Relaxed structures: Mo2Cr2CN3

The amount of W in Mo2Cr2CN3 was varied, by putting it in place of one Mo atom (next to 3 C and 3 N) in cells of 32 and 16 atoms. In each cell the atoms and the lattice relaxed.

W substituting for Mo (next to 3 C and 3 N) in Mo2Cr2CN3 (P3m1), 25% W, relaxed in PBEsol (Quantum ESPRESSO):
16
Lattice="2.7955 0 0 -1.3977 2.421 0 0 0 21.3185" pbc="T T T"
Cr 0 1.614 0.008
N 1.398 0.807 1.271
Mo 0 1.614 2.652
N 1.398 0.807 4.016
Cr 0 1.614 5.326
C 0 0 6.584
W 0 1.614 7.997
N 0 0 9.399
Cr 0 1.614 10.69
N 1.398 0.807 11.94
Mo 0 1.614 13.328
N 1.398 0.807 14.692
Cr 0 1.614 16.001
C 0 0 17.257
Mo 0 1.614 18.663
N 0 0 20.065
